Computed properties of CaAu4Ag2 (I4/mmm)

This crystal was modelled from LaAu4Ag2 (I4/mmm) by replacing La by Ca.

The DFT code relaxed the cell in r2SCAN, with the DFT code's soft PAW datasets, plane waves to 500 eV, Gaussian smearing of 0.1 eV. A copy was also relaxed with the hybrid HSE06 and PBEsol.

Computing times, on virtual CPUs of a shared AMD EPYC server
Method | k-points | One run
r2SCAN | 8×8×8 | 63 s on 1 CPU
PBEsol | 8×8×8 | 25 s on 1 CPU
HSE06 | 7×7×7 | 36 s on 8 CPUs
One run is the wall time to compute the 7-atom cell from scratch, at fixed geometry with those k-points, plus any analysis of its bands, orbitals and charges, which differs between methods.

The resistivity is only the part that phonons cause in a perfect, ordered crystal, by the Boltzmann equation with harmonic phonons and no thermal expansion. In tests, half of 74 compounds measured 1.1 to 2 times r2SCAN's value, or 1.2 to 2.1 times PBEsol's, in part from their defects. A quarter measured more, carbides often several times as much, and a few about a third less than was computed. Spin-orbit coupling is left out, and can matter with Au: in tests with Ta, W, Re, Ir and Pt, leaving it out put the resistivity 4 to 36% low. The mean over directions is the inverse of the mean conductivity, and is near a polycrystal's value. HSE06 tends to make a metal's bands too wide and its moments too large, so a GGA is often nearer to measurement.

data_CaAu4Ag2
_symmetry_space_group_name_H-M 'I4/mmm'
_symmetry_Int_Tables_number 139
_cell_length_a 7.141
_cell_length_b 7.141
_cell_length_c 5.373
_cell_angle_alpha 90
_cell_angle_beta 90
_cell_angle_gamma 90
loop_
_atom_site_label
_atom_site_fract_x
_atom_site_fract_y
_atom_site_fract_z
Ag1 0 0.5 0.25
Ca1 0 0 0
Au1 0.3027 0.3027 0

Method | Formation energy (eV/atom) | Volume per atom (Å³) | Resistivity from phonons at 300 K (mean over directions), in μΩ cm | Bulk modulus (GPa)
r2SCAN | −0.381 | 19.57 | 10.6 | n/a
HSE06 | −0.332 | 19.87 | n/a | n/a
PBEsol | −0.334 | 18.95 | 9.0 | 112

It has no band gap in r2SCAN. It has none in HSE06 either.

At 0 K, r2SCAN finds no imaginary vibration in a supercell of 56 atoms.